Relaxed structures: MoAlB

In MoAlB, every Mo atom was replaced by V or W. Each began in the structure of MoAlB, and the atoms and the lattice relaxed within its symmetry.

MoAlB (Cmcm), relaxed in PBEsol (VASP):
{"group": "Cmcm", "cell": {"a": 3.189, "b": 13.974, "c": 3.092}, "sites": [["Al", "4c", 0, 0.3017, 0.75], ["B", "4c", 0, 0.4665, 0.75], ["Mo", "4c", 0, 0.089, 0.75]]}

MoAlB (Cmcm), relaxed in LDA (Quantum ESPRESSO):
{"group": "Cmcm", "cell": {"a": 3.17, "b": 13.846, "c": 3.073}, "sites": [["Al", "4c", 0, 0.3014, 0.75], ["B", "4c", 0, 0.4666, 0.75], ["Mo", "4c", 0, 0.0893, 0.75]]}

MoAlB (Cmcm), relaxed in rev-vdW-DF2 (CP2K):
{"group": "Cmcm", "cell": {"a": 3.219, "b": 13.995, "c": 3.105}, "sites": [["Al", "4c", 0, 0.301, 0.75], ["B", "4c", 0, 0.4665, 0.75], ["Mo", "4c", 0, 0.0894, 0.75]]}

VAlB (Cmcm), relaxed in PBEsol (VASP):
{"group": "Cmcm", "cell": {"a": 3.061, "b": 14.111, "c": 2.992}, "sites": [["Al", "4c", 0, 0.3069, 0.75], ["B", "4c", 0, 0.4679, 0.75], ["V", "4c", 0, 0.0831, 0.75]]}

VAlB (Cmcm), relaxed in LDA (Quantum ESPRESSO):
{"group": "Cmcm", "cell": {"a": 3.037, "b": 13.968, "c": 2.97}, "sites": [["Al", "4c", 0, 0.3068, 0.25], ["B", "4c", 0, 0.4679, 0.25], ["V", "4c", 0, 0.0833, 0.25]]}

VAlB (Cmcm), relaxed in rev-vdW-DF2 (CP2K):
{"group": "Cmcm", "cell": {"a": 3.088, "b": 14.126, "c": 3.003}, "sites": [["Al", "4c", 0, 0.3064, 0.75], ["B", "4c", 0, 0.468, 0.75], ["V", "4c", 0, 0.0834, 0.75]]}

WAlB (Cmcm), relaxed in PBEsol (VASP):
{"group": "Cmcm", "cell": {"a": 3.194, "b": 13.921, "c": 3.104}, "sites": [["Al", "4c", 0, 0.3003, 0.75], ["B", "4c", 0, 0.4657, 0.75], ["W", "4c", 0, 0.09, 0.75]]}

WAlB (Cmcm), relaxed in LDA (Quantum ESPRESSO):
{"group": "Cmcm", "cell": {"a": 3.174, "b": 13.797, "c": 3.085}, "sites": [["Al", "4c", 0, 0.3, 0.75], ["B", "4c", 0, 0.4658, 0.75], ["W", "4c", 0, 0.0904, 0.75]]}

WAlB (Cmcm), relaxed in rev-vdW-DF2 (CP2K):
{"group": "Cmcm", "cell": {"a": 3.217, "b": 13.939, "c": 3.111}, "sites": [["Al", "4c", 0, 0.2997, 0.75], ["B", "4c", 0, 0.4656, 0.75], ["W", "4c", 0, 0.0902, 0.75]]}

VAlB (Cmcm), held on the lattice of MoAlB, relaxed in PBEsol (VASP):
{"group": "Cmcm", "cell": {"a": 3.189, "b": 13.974, "c": 3.092}, "sites": [["Al", "4c", 0, 0.306, 0.25], ["B", "4c", 0, 0.4685, 0.25], ["V", "4c", 0, 0.0812, 0.25]]}

VAlB (Cmcm), held on the lattice of MoAlB, relaxed in LDA (Quantum ESPRESSO):
{"group": "Cmcm", "cell": {"a": 3.169, "b": 13.847, "c": 3.073}, "sites": [["Al", "4c", 0, 0.3059, 0.75], ["B", "4c", 0, 0.4686, 0.75], ["V", "4c", 0, 0.0813, 0.75]]}

VAlB (Cmcm), held on the lattice of MoAlB, relaxed in rev-vdW-DF2 (CP2K):
{"group": "Cmcm", "cell": {"a": 3.219, "b": 13.996, "c": 3.105}, "sites": [["Al", "4c", 0, 0.3055, 0.75], ["B", "4c", 0, 0.4685, 0.75], ["V", "4c", 0, 0.0816, 0.75]]}
